Relaxed structures: La3Te4

One point defect at a time was put into La3Te4: Te vacancy; He interstitial; Ar interstitial. The perfect cell has 28 atoms. Its lattice was held, and the atoms relaxed.

A neutral Te vacancy in La3Te4 (I-43d), 28-atom cell, relaxed in r2SCAN:
{"group": "R3", "cell": {"a": 13.74, "c": 16.828}, "sites": [["La", "9b", 0.1576, 0.4484, 0.4511], ["La", "9b", 0.1605, 0.7055, 0.2068], ["La", "9b", 0.1641, 0.7127, 0.7164], ["La", "9b", 0.1681, 0.4584, 0.9566], ["Te", "3a", 0, 0, 0.1734], ["Te", "3a", 0, 0, 0.428], ["Te", "3a", 0, 0, 0.6792], ["Te", "9b", 0.0474, 0.4471, 0.2731], ["Te", "9b", 0.0509, 0.4524, 0.7739], ["Te", "9b", 0.0526, 0.6042, 0.0235], ["Te", "9b", 0.0601, 0.7988, 0.8643]]}

A neutral Te vacancy in La3Te4 (I-43d), 28-atom cell, relaxed in PBEsol:
{"group": "R3", "cell": {"a": 13.469, "c": 16.496}, "sites": [["La", "9b", 0.1588, 0.4497, 0.4517], ["La", "9b", 0.1618, 0.7061, 0.2073], ["La", "9b", 0.1621, 0.7126, 0.7163], ["La", "9b", 0.168, 0.4593, 0.9566], ["Te", "3a", 0, 0, 0.17], ["Te", "3a", 0, 0, 0.4245], ["Te", "3a", 0, 0, 0.6756], ["Te", "9b", 0.0488, 0.4454, 0.2734], ["Te", "9b", 0.0522, 0.4509, 0.774], ["Te", "9b", 0.0541, 0.6063, 0.0246], ["Te", "9b", 0.0577, 0.7959, 0.8651]]}

A neutral He interstitial in La3Te4 (I-43d), 28-atom cell, relaxed in r2SCAN:
{"group": "P-4", "cell": {"a": 9.716, "c": 9.716}, "sites": [["He", "1c", 0.5, 0.5, 0], ["La", "1a", 0, 0, 0], ["La", "1d", 0.5, 0.5, 0.5], ["La", "2g", 0, 0.5, 0.745], ["La", "4h", 0.1237, 0.2496, 0.375], ["La", "4h", 0.248, 0.6288, 0.1241], ["Te", "4h", 0.0749, 0.1746, 0.6999], ["Te", "4h", 0.0751, 0.3257, 0.0491], ["Te", "4h", 0.1746, 0.5752, 0.4462], ["Te", "4h", 0.3198, 0.578, 0.7928]]}

A neutral He interstitial in La3Te4 (I-43d), 28-atom cell, relaxed in PBEsol:
{"group": "P-4", "cell": {"a": 9.524, "c": 9.524}, "sites": [["He", "1c", 0.5, 0.5, 0], ["La", "1a", 0, 0, 0], ["La", "1d", 0.5, 0.5, 0.5], ["La", "2g", 0, 0.5, 0.7465], ["La", "4h", 0.1235, 0.2495, 0.3755], ["La", "4h", 0.2486, 0.6272, 0.1245], ["Te", "4h", 0.0773, 0.3281, 0.047], ["Te", "4h", 0.0774, 0.1723, 0.7028], ["Te", "4h", 0.1721, 0.5777, 0.4494], ["Te", "4h", 0.3225, 0.581, 0.7907]]}

A neutral Ar interstitial in La3Te4 (I-43d), 28-atom cell, relaxed in r2SCAN:
{"group": "P-4", "cell": {"a": 9.716, "c": 9.716}, "sites": [["Ar", "1c", 0.5, 0.5, 0], ["La", "1a", 0, 0, 0], ["La", "1d", 0.5, 0.5, 0.5], ["La", "2g", 0, 0.5, 0.7169], ["La", "4h", 0.1183, 0.2471, 0.3757], ["La", "4h", 0.2413, 0.6397, 0.114], ["Te", "4h", 0.074, 0.1738, 0.7001], ["Te", "4h", 0.0776, 0.3266, 0.0488], ["Te", "4h", 0.1745, 0.5746, 0.431], ["Te", "4h", 0.3034, 0.5821, 0.773]]}

A neutral Ar interstitial in La3Te4 (I-43d), 28-atom cell, relaxed in PBEsol:
{"group": "P-4", "cell": {"a": 9.524, "c": 9.524}, "sites": [["Ar", "1c", 0.5, 0.5, 0], ["La", "1a", 0, 0, 0], ["La", "1d", 0.5, 0.5, 0.5], ["La", "2g", 0, 0.5, 0.7324], ["La", "4h", 0.1177, 0.2468, 0.3782], ["La", "4h", 0.2465, 0.632, 0.1186], ["Te", "4h", 0.0764, 0.1723, 0.7042], ["Te", "4h", 0.0778, 0.3288, 0.0469], ["Te", "4h", 0.1715, 0.577, 0.439], ["Te", "4h", 0.3094, 0.5887, 0.7729]]}
